Relaxed structures: CaAl2O4

In CaAl2O4, one Ca atom in 4 was replaced by Na or Sc. All runs used one cell of 28 atoms, in which the atoms and the lattice relaxed.

CaAl2O4 (P21/m), relaxed in r2SCAN+D3(BJ)-ATM:
{"group": "P2_1/m", "cell": {"a": 5.548, "b": 3.751, "c": 7.033, "beta": 101.4}, "sites": [["Al", "2e", 0.1559, 0.75, 0.1125], ["Al", "2e", 0.3463, 0.25, 0.871], ["Ca", "2e", 0.2312, 0.25, 0.4283], ["O", "2e", 0.0422, 0.25, 0.6965], ["O", "2e", 0.1434, 0.25, 0.0748], ["O", "2e", 0.3578, 0.75, 0.928], ["O", "2e", 0.4432, 0.75, 0.307]]}

Na substituting for Ca in CaAl2O4 (P21/m), 1 in 4, relaxed in r2SCAN:
28
Lattice="-5.55 3.7339 0.0047 5.55 3.7339 -0.0047 1.378 -3.7339 -6.982" pbc="T T T"
O -0.696 -0.933 -6.482
O 2.072 -0.933 -6.476
O 4.832 -0.933 -6.498
O 2.069 2.8 -6.463
Al -0.721 0.929 -6.066
Al 2.087 0.913 -6.138
Al 4.829 0.938 -6.071
Al -3.463 0.954 -6.134
O -2.115 0.878 -4.86
O 0.705 0.989 -4.886
O 3.435 0.989 -4.865
O 0.705 4.612 -4.886
Na 2.079 -0.933 -3.96
Ca 2.076 2.8 -3.986
Ca -0.696 0.932 -3.015
Ca -0.696 4.669 -3.015
O 0.629 -0.933 -2.089
O -2.014 2.8 -2.107
O 0.661 2.8 -2.115
O 3.506 2.8 -2.13
Al -3.458 2.8 -0.957
Al 2.092 2.8 -0.92
Al -0.701 2.8 -0.801
Al 4.848 2.8 -0.796
O -0.69 0.934 -0.514
O -3.471 4.665 -0.499
O -0.69 4.667 -0.514
O 2.079 4.669 -0.504

Na substituting for Ca in CaAl2O4 (P21/m), 1 in 4, relaxed in PBEsol:
28
Lattice="-5.5497 3.7446 0.0037 5.5497 3.7446 -0.0037 1.3767 -3.7446 -6.9696" pbc="T T T"
O -0.698 -0.936 -6.467
O 2.072 -0.936 -6.46
O 4.827 -0.936 -6.482
O 2.07 2.808 -6.448
Al -0.722 0.931 -6.051
Al 2.086 0.917 -6.123
Al 4.827 0.941 -6.055
Al -3.464 0.955 -6.119
O 0.704 0.997 -4.865
O 0.704 4.62 -4.865
O -2.117 0.874 -4.838
O 3.433 0.998 -4.842
Ca 2.075 2.808 -3.981
Na 2.077 -0.936 -3.95
Ca -0.696 0.934 -3.008
Ca -0.696 4.683 -3.008
O 0.626 -0.936 -2.096
O -2.01 2.808 -2.115
O 0.66 2.808 -2.126
O 3.508 2.808 -2.141
Al -3.457 2.808 -0.958
Al 2.092 2.808 -0.924
Al -0.7 2.808 -0.805
Al 4.846 2.808 -0.799
O -0.691 0.937 -0.518
O -3.47 4.679 -0.504
O -0.691 4.68 -0.518
O 2.08 4.683 -0.508

Na substituting for Ca in CaAl2O4 (P21/m), 1 in 4, relaxed in r2SCAN+D3(BJ)-ATM:
28
Lattice="-5.5387 3.7242 0.0044 5.5387 3.7242 -0.0044 1.3749 -3.7242 -6.9617" pbc="T T T"
O -0.695 -0.931 -6.461
O 2.068 -0.931 -6.455
O 4.822 -0.931 -6.476
O 2.065 2.793 -6.443
Al 2.082 0.91 -6.119
Al 4.819 0.936 -6.051
Al -3.456 0.952 -6.115
Al -0.72 0.926 -6.046
O 0.704 0.985 -4.869
O 0.704 4.602 -4.869
O -2.112 0.877 -4.843
O 3.427 0.985 -4.847
Ca 2.071 2.793 -3.973
Na 2.074 -0.931 -3.949
Ca -0.694 0.929 -3.007
Ca -0.694 4.657 -3.007
O 0.628 -0.931 -2.087
O -2.01 2.793 -2.105
O 0.659 2.793 -2.111
O 3.499 2.793 -2.126
Al -3.451 2.793 -0.957
Al 2.088 2.793 -0.918
Al -0.7 2.793 -0.8
Al 4.838 2.793 -0.795
O -0.689 0.932 -0.515
O -3.463 4.653 -0.501
O -0.689 4.655 -0.515
O 2.075 4.657 -0.506

Sc substituting for Ca in CaAl2O4 (P21/m), 1 in 4, spin-polarized, relaxed in r2SCAN:
28
Lattice="-5.5398 3.7459 0.0086 5.5398 3.7459 -0.0086 1.3804 -3.7459 -6.8963" pbc="T T T"
O -0.709 -0.936 -6.401
O 4.851 -0.936 -6.401
O 2.072 2.809 -6.389
O 2.064 -0.936 -6.341
Al -3.452 0.936 -6.109
Al 2.088 0.937 -6.118
Al -0.717 0.939 -6
Al 4.823 0.934 -6.008
O 0.739 0.92 -4.801
O 3.399 0.916 -4.779
O -2.141 0.957 -4.77
O 0.739 4.699 -4.801
Sc 2.066 -0.936 -3.959
Ca 2.07 2.809 -3.933
Ca -0.689 0.936 -2.966
Ca -0.689 4.682 -2.966
O 0.69 -0.936 -2.115
O -2.068 2.809 -2.133
O 0.647 2.809 -2.075
O 3.518 2.809 -2.119
Al -3.444 2.809 -0.891
Al 2.103 2.809 -0.889
Al -0.716 2.809 -0.777
Al 4.839 2.809 -0.792
O -0.69 0.939 -0.518
O -3.459 4.69 -0.483
O -0.69 4.68 -0.518
O 2.081 4.675 -0.492

Sc substituting for Ca in CaAl2O4 (P21/m), 1 in 4, spin-polarized, relaxed in PBEsol:
28
Lattice="-5.5391 3.7464 0.0098 5.5391 3.7464 -0.0098 1.3817 -3.7464 -6.8743" pbc="T T T"
O -0.712 -0.937 -6.379
O 4.855 -0.937 -6.369
O 2.074 2.81 -6.36
O 2.068 -0.937 -6.321
Al -3.449 0.939 -6.083
Al 2.09 0.934 -6.093
Al -0.715 0.938 -5.973
Al 4.824 0.935 -5.983
O 0.746 0.893 -4.767
O 0.746 4.727 -4.767
O 3.396 0.896 -4.745
O -2.144 0.977 -4.735
Sc 2.069 -0.937 -3.956
Ca 2.069 2.81 -3.912
Ca -0.687 0.935 -2.952
Ca -0.687 4.684 -2.952
O -2.062 2.81 -2.156
O 0.682 -0.937 -2.134
O 0.643 2.81 -2.081
O 3.519 2.81 -2.123
Al -3.444 2.81 -0.906
Al 2.102 2.81 -0.894
Al -0.716 2.81 -0.784
Al 4.837 2.81 -0.796
O -0.692 0.939 -0.519
O -3.457 4.689 -0.487
O -0.692 4.681 -0.519
O 2.082 4.677 -0.496

Sc substituting for Ca in CaAl2O4 (P21/m), 1 in 4, spin-polarized, relaxed in r2SCAN+D3(BJ)-ATM:
28
Lattice="-5.5278 3.7357 0.0081 5.5278 3.7357 -0.0081 1.3768 -3.7357 -6.8779" pbc="T T T"
O -0.708 -0.934 -6.381
O 4.84 -0.934 -6.381
O 2.068 2.802 -6.37
O 2.059 -0.934 -6.324
Al -3.445 0.933 -6.092
Al 2.083 0.935 -6.1
Al -0.716 0.937 -5.982
Al 4.812 0.931 -5.99
O 0.738 0.916 -4.786
O 3.391 0.912 -4.763
O -2.137 0.955 -4.755
O 0.738 4.688 -4.786
Sc 2.062 -0.934 -3.947
Ca 2.065 2.802 -3.921
Ca -0.687 0.934 -2.959
Ca -0.687 4.67 -2.959
O 0.688 -0.934 -2.112
O -2.064 2.802 -2.131
O 0.645 2.802 -2.073
O 3.51 2.802 -2.115
Al -3.437 2.802 -0.891
Al 2.098 2.802 -0.888
Al -0.715 2.802 -0.777
Al 4.829 2.802 -0.791
O -0.689 0.937 -0.518
O -3.451 4.677 -0.485
O -0.689 4.667 -0.518
O 2.077 4.662 -0.493
